Relaxed structures: InAl2P2As

In InAl2P2As, every P atom was replaced by N or Sb. Each began in the structure of InAl2P2As, and the atoms and the lattice relaxed within its symmetry.

InAl2P2As (P3m1), relaxed in r2SCAN (our DFT code):
{"group": "P3m1", "cell": {"a": 4.019, "c": 9.86}, "sites": [["Al", "1b", "1/3", "2/3", 0.6663], ["Al", "1c", "2/3", "1/3", 0.334], ["As", "1b", "1/3", "2/3", 0.4169], ["In", "1a", 0, 0, 0.9987], ["P", "1a", 0, 0, 0.7391], ["P", "1c", "2/3", "1/3", 0.0951]]}

InAl2P2As (P3m1), relaxed in optB88-vdW (VASP):
{"group": "P3m1", "cell": {"a": 4.044, "c": 9.926}, "sites": [["Al", "1b", "1/3", "2/3", 0.6667], ["Al", "1c", "2/3", "1/3", 0.3337], ["As", "1b", "1/3", "2/3", 0.417], ["In", "1a", 0, 0, 0.9985], ["P", "1a", 0, 0, 0.7386], ["P", "1c", "2/3", "1/3", 0.0955]]}

InAl2P2As (P3m1), relaxed in TPSS (VASP):
{"group": "P3m1", "cell": {"a": 4.035, "c": 9.908}, "sites": [["Al", "1b", "1/3", "2/3", 0.6664], ["Al", "1c", "2/3", "1/3", 0.3339], ["As", "1b", "1/3", "2/3", 0.417], ["In", "1a", 0, 0, 0.9985], ["P", "1a", 0, 0, 0.7384], ["P", "1c", "2/3", "1/3", 0.0958]]}

InAl2P2As (P3m1), relaxed in PW91 (SIESTA):
{"group": "P3m1", "cell": {"a": 4.068, "c": 9.98}, "sites": [["Al", "1b", "1/3", "2/3", 0.6667], ["Al", "1c", "2/3", "1/3", 0.3336], ["As", "1b", "1/3", "2/3", 0.4168], ["In", "1a", 0, 0, 0.9988], ["P", "1a", 0, 0, 0.739], ["P", "1c", "2/3", "1/3", 0.095]]}

InAl2N2As (P3m1), relaxed in PBEsol (GPAW):
{"group": "P3m1", "cell": {"a": 3.495, "c": 8.949}, "sites": [["Al", "1b", "1/3", "2/3", 0.7], ["Al", "1c", "2/3", "1/3", 0.2914], ["As", "1b", "1/3", "2/3", 0.4255], ["In", "1a", 0, 0, 0.9981], ["N", "1a", 0, 0, 0.7525], ["N", "1c", "2/3", "1/3", 0.0826]]}

InAl2N2As (P3m1), relaxed in optB88-vdW (VASP):
{"group": "P3m1", "cell": {"a": 3.533, "c": 8.988}, "sites": [["Al", "1b", "1/3", "2/3", 0.6979], ["Al", "1c", "2/3", "1/3", 0.2932], ["As", "1b", "1/3", "2/3", 0.4238], ["In", "1a", 0, 0, 0.9987], ["N", "1a", 0, 0, 0.7512], ["N", "1c", "2/3", "1/3", 0.0853]]}

InAl2N2As (P3m1), relaxed in TPSS (VASP):
{"group": "P3m1", "cell": {"a": 3.52, "c": 8.984}, "sites": [["Al", "1b", "1/3", "2/3", 0.6983], ["Al", "1c", "2/3", "1/3", 0.2927], ["As", "1b", "1/3", "2/3", 0.4245], ["In", "1a", 0, 0, 0.9984], ["N", "1a", 0, 0, 0.7507], ["N", "1c", "2/3", "1/3", 0.0855]]}

InAl2N2As (P3m1), relaxed in PW91 (SIESTA):
{"group": "P3m1", "cell": {"a": 3.558, "c": 9.021}, "sites": [["Al", "1b", "1/3", "2/3", 0.6982], ["Al", "1c", "2/3", "1/3", 0.2933], ["As", "1b", "1/3", "2/3", 0.4234], ["In", "1a", 0, 0, 0.999], ["N", "1a", 0, 0, 0.7516], ["N", "1c", "2/3", "1/3", 0.0846]]}

InAl2Sb2As (P3m1), relaxed in r2SCAN (our DFT code):
{"group": "P3m1", "cell": {"a": 4.337, "c": 10.671}, "sites": [["Al", "1b", "1/3", "2/3", 0.6485], ["Al", "1c", "2/3", "1/3", 0.3516], ["As", "1b", "1/3", "2/3", 0.4169], ["In", "1a", 0, 0, 0.9968], ["Sb", "1a", 0, 0, 0.7332], ["Sb", "1c", "2/3", "1/3", 0.1029]]}

InAl2Sb2As (P3m1), relaxed in PBEsol (GPAW):
{"group": "P3m1", "cell": {"a": 4.323, "c": 10.617}, "sites": [["Al", "1b", "1/3", "2/3", 0.6491], ["Al", "1c", "2/3", "1/3", 0.3519], ["As", "1b", "1/3", "2/3", 0.4162], ["In", "1a", 0, 0, 0.9968], ["Sb", "1a", 0, 0, 0.7338], ["Sb", "1c", "2/3", "1/3", 0.1022]]}

InAl2Sb2As (P3m1), relaxed in optB88-vdW (VASP):
{"group": "P3m1", "cell": {"a": 4.373, "c": 10.763}, "sites": [["Al", "1b", "1/3", "2/3", 0.6485], ["Al", "1c", "2/3", "1/3", 0.3521], ["As", "1b", "1/3", "2/3", 0.417], ["In", "1a", 0, 0, 0.9964], ["Sb", "1a", 0, 0, 0.7328], ["Sb", "1c", "2/3", "1/3", 0.1031]]}

InAl2Sb2As (P3m1), relaxed in TPSS (VASP):
{"group": "P3m1", "cell": {"a": 4.358, "c": 10.729}, "sites": [["Al", "1b", "1/3", "2/3", 0.6483], ["Al", "1c", "2/3", "1/3", 0.3522], ["As", "1b", "1/3", "2/3", 0.4169], ["In", "1a", 0, 0, 0.9966], ["Sb", "1a", 0, 0, 0.7328], ["Sb", "1c", "2/3", "1/3", 0.1033]]}

InAl2Sb2As (P3m1), relaxed in PW91 (SIESTA):
{"group": "P3m1", "cell": {"a": 4.397, "c": 10.811}, "sites": [["Al", "1b", "1/3", "2/3", 0.6489], ["Al", "1c", "2/3", "1/3", 0.3519], ["As", "1b", "1/3", "2/3", 0.4169], ["In", "1a", 0, 0, 0.9968], ["Sb", "1a", 0, 0, 0.7327], ["Sb", "1c", "2/3", "1/3", 0.1029]]}
